Relaxed structures: NaLiNb2O6

In NaLiNb2O6, one Nb atom in 8 (site 1 of 2) was replaced by Mo or Ta. All runs used one cell of 40 atoms, in which the atoms and the lattice relaxed.

Mo substituting for Nb (site 1 of 2) in NaLiNb2O6 (R3), 1 in 8, spin-polarized, relaxed in PBE (VASP):
40
Lattice="5.3239 -3.1312 4.6311 -5.5034 -3.2558 4.7555 -0.0181 -6.2001 -4.5685" pbc="T T T"
Nb -2.694 -7.773 -2.193
Li 0.136 -6.024 -1.629
O 2.067 -6.277 -0.869
O -1.15 -4.426 -0.899
O -1.292 -8.224 -0.752
Nb -2.709 -4.737 0.058
Mo -5.43 -9.442 0.202
Na 2.635 -7.792 1.049
Na -0.003 -3.11 1.006
Na -2.814 -7.85 1.185
O 1.065 -1.101 1.396
O 3.759 -9.808 1.501
O -5.184 -7.946 1.514
O 0.315 -7.91 1.52
O -1.7 -5.864 1.522
O 3.686 -5.79 1.451
O 1.062 -5.131 1.487
O -2.345 -3.248 1.519
O -1.659 -9.871 1.622
Nb -0.052 -6.258 2.418
Nb -5.488 -6.262 2.518
Nb -2.822 -10.967 2.558
Li 2.748 -4.544 2.95
Li -2.654 -4.755 2.996
Li -0.016 -9.28 3.051
O 4.764 -4.716 3.712
O 1.474 -2.898 3.674
O 1.99 -9.459 3.819
O -1.22 -7.638 3.789
O -3.972 -6.777 3.805
O 1.444 -6.656 3.82
O -0.682 -4.81 3.808
O -3.958 -2.959 3.792
O -1.378 -11.502 3.889
Nb -0.055 -3.219 4.669
Nb -2.767 -7.921 4.773
Na -0.141 -6.31 5.743
O -2.492 -6.428 6.133
O 0.992 -4.327 6.121
O 0.995 -8.312 6.192

Ta substituting for Nb (site 1 of 2) in NaLiNb2O6 (R3), 1 in 8, relaxed in PBE (VASP):
{"group": "R3", "cell": {"a": 10.784, "c": 13.985}, "sites": [["Li", "3a", 0, 0, 0.2142], ["Li", "9b", 0.1666, 0.833, 0.5452], ["Na", "3a", 0, 0, 0.7367], ["Na", "9b", 0.1663, 0.3334, 0.0703], ["Nb", "3a", 0, 0, 0.501], ["Nb", "9b", 0.0002, 0.5003, 0.9971], ["Nb", "9b", 0.0021, 0.5016, 0.5017], ["O", "9b", 0.0315, 0.3647, 0.9329], ["O", "9b", 0.0339, 0.8651, 0.9333], ["O", "9b", 0.0471, 0.1712, 0.436], ["O", "9b", 0.0473, 0.6716, 0.4362], ["O", "9b", 0.1239, 0.4528, 0.4358], ["O", "9b", 0.1364, 0.6677, 0.9333], ["O", "9b", 0.1623, 0.0434, 0.1024], ["O", "9b", 0.1658, 0.1352, 0.6], ["Ta", "3a", 0, 0, 0.001]]}
